Magnetic moments of Fe4NiBi2 (I4/mcm)

The starting structure is that of Ti4NiBi2 (I4/mcm), with Ti replaced by Fe.

VASP relaxed the atoms and the lattice in PBE, with PBE PAW potentials (Fe_pv, Ni_pv, Bi), a 520 eV cutoff, Gaussian smearing of 0.1 eV and 6×6×6 k-points along the computed cell's own vectors. The spins are collinear and spin–orbit coupling is left out, so no moment has an orbital part. An atom's moment is the part within a sphere round it, so the atoms' moments needn't add up to the cell's. In a test, such moments on V to Ni lay typically 0.2 to 0.4 μB from measured ordered moments. In a test, a search of spin orders like the one below ended with antiparallel spins for three in four known antiferromagnets, and with parallel ones for seven in eight ferromagnets.

Computing times, on virtual CPUs of a shared Intel Xeon server
Method | k-points | Work | Runs | Total CPU time
PBE (VASP) | 6×6×6 | 1 cell of 14 atoms, relaxed | 6 | 11 h
A total includes any relaxation, mostly from another method's geometry, and further runs for band edges, spin states, other properties or references, whose cells and meshes can differ.

The PBE formation energy is against the pure elements, each relaxed by the same method, and has no fitted corrections. In a test on known compounds, such values lay typically 0.05 eV per atom from measured enthalpies, and over 0.18 in one case of ten.

The crystal is tetragonal (I4/mcm). Its 14-atom cell in fractional coordinates:
a, b, c = 7.605, 7.605, 7.605 Å; α, β, γ = 94.97°, 94.97°, 145.75°
Fe 0.811 0.9102 0.7212
Fe 0.9102 0.189 0.0992
Fe 0.5898 0.689 0.2788
Fe 0.689 0.4102 0.0992
Fe 0.0898 0.811 0.9008
Fe 0.189 0.0898 0.2788
Fe 0.311 0.5898 0.9008
Fe 0.4102 0.311 0.7212
Ni 0.75 0.75 0
Ni 0.25 0.25 0
Bi 0.8607 0.6393 0.5
Bi 0.1393 0.3607 0.5
Bi 0.3607 0.8607 0.2213
Bi 0.6393 0.1393 0.7787

Spin moments in μB, in the same order of atoms:
PBE: 2.65 2.65 2.65 2.65 2.65 2.65 2.65 2.65 0.79 0.79 −0.14 −0.14 −0.14 −0.14

Property | Method and value
Net spin moment of the 14-atom cell | PBE gives 22.18 μB
Formation energy | PBE gives 0.275 eV/atom
Volume | PBE gives 16.89 Å³ per atom

In PBE the state given has parallel spins, and no gap or one of under 0.1 eV. Its spins started with sizes of 3 μB on Fe and 1.5 μB on Ni. The crystal was first relaxed from a start with parallel spins, and two other patterns of signs were then tried at that geometry. The first state is the one given. The nearest other had antiparallel spins that cancel, and lay 16 meV per atom of Fe or Ni above it. An order that wasn't tried may lie lower. The relaxation kept the symmetry of the atoms and their starting spins. Any distortions of under 0.02 Å were then averaged out.

As the formation energy is positive, the crystal is unstable against its elements in this method.